Relaxed structures: Bi3SbS6

The outermost plane of S on both faces of a (110) film of Bi3SbS6 was replaced by O, Se or Te. The film has 20 atoms in its cell. They relaxed, at the in-plane lattice that an earlier step gave it.

A (110) film of Bi3SbS6, about 8 Å thick (on the ordered crystal's own axes), relaxed in PBEsol (VASP):
20
Lattice="8.7032 0 0 0 6.8918 0 0 0 20.2221" pbc="T T F"
S 7.381 1.884 6.849
S 3.512 2.099 6.758
Bi 0.764 0.075 7.195
Bi 5.368 0.197 7.313
S 7.617 5.395 8.015
S 2.969 5.414 8.109
Sb 3.238 2.955 9.022
Bi 7.558 2.918 9.394
S 1.102 1.262 9.452
S 5.286 1.111 9.731
S 5.359 4.557 10.492
S 0.84 4.708 10.77
Bi 3.087 6.363 10.828
Sb 7.407 6.401 11.2
S 7.676 1.968 12.114
S 3.028 1.949 12.207
Bi 5.277 3.643 12.91
Bi 1.178 3.521 13.027
S 3.264 5.33 13.373
S 7.133 5.545 13.464

A (110) film of Bi3SbS6, about 8 Å thick (on the ordered crystal's own axes), with O for the outermost S, relaxed in PBEsol (VASP):
20
Lattice="8.7032 0 0 0 6.8918 0 0 0 19.7058" pbc="T T F"
Bi 0.504 0.028 7.107
O 4.584 2.48 7.128
Bi 5.566 0.523 7.151
O 7.502 1.512 7.248
S 7.478 5.137 7.455
S 3.093 5.561 7.698
Sb 3.468 3.214 8.564
Bi 7.632 2.855 9.152
S 0.975 1.033 9.382
S 5.41 0.965 9.7
S 5.235 4.411 10.006
S 0.967 4.479 10.324
Bi 3.013 6.3 10.554
Sb 7.177 6.66 11.141
S 7.552 2.115 12.007
S 3.167 1.692 12.25
O 3.143 4.958 12.457
Bi 1.438 3.474 12.599
Bi 5.079 3.969 12.554
O 6.061 5.925 12.577

A (110) film of Bi3SbS6, about 8 Å thick (on the ordered crystal's own axes), with Se for the outermost S, relaxed in PBEsol (VASP):
20
Lattice="8.7032 0 0 0 6.8918 0 0 0 19.7058" pbc="T T F"
Se 3.301 2.038 6.354
Se 7.408 1.974 6.422
Bi 0.89 0.104 6.926
Bi 5.381 0.112 6.997
S 3.028 5.391 7.87
S 7.605 5.455 7.854
Sb 3.19 2.925 8.82
Bi 7.526 2.962 9.121
S 1.089 1.233 9.229
S 5.263 1.114 9.377
S 5.382 4.56 10.329
S 0.853 4.679 10.477
Bi 3.119 6.407 10.584
Sb 7.455 6.371 10.886
S 7.617 1.945 11.836
S 3.04 2.01 11.852
Bi 5.264 3.558 12.709
Bi 1.052 3.55 12.78
Se 3.237 5.42 13.284
Se 7.344 5.484 13.352

A (110) film of Bi3SbS6, about 8 Å thick (on the ordered crystal's own axes), with Te for the outermost S, relaxed in PBEsol (VASP):
20
Lattice="8.7032 0 0 0 6.8918 0 0 0 19.7058" pbc="T T F"
Te 3.17 2.109 6.113
Te 7.484 2.076 6.166
Bi 5.348 0.042 6.899
Bi 0.957 0.061 6.882
S 3.129 5.381 7.911
S 7.52 5.488 7.975
Sb 3.159 2.9 8.921
Bi 7.503 2.974 9.14
S 1.082 1.153 9.229
S 5.227 1.125 9.253
S 0.86 4.599 10.477
S 5.418 4.571 10.453
Bi 3.142 6.42 10.566
Sb 7.486 6.346 10.784
S 3.125 2.042 11.731
S 7.516 1.935 11.795
Bi 0.985 3.507 12.824
Bi 5.297 3.488 12.807
Te 3.161 5.521 13.54
Te 7.475 5.555 13.593
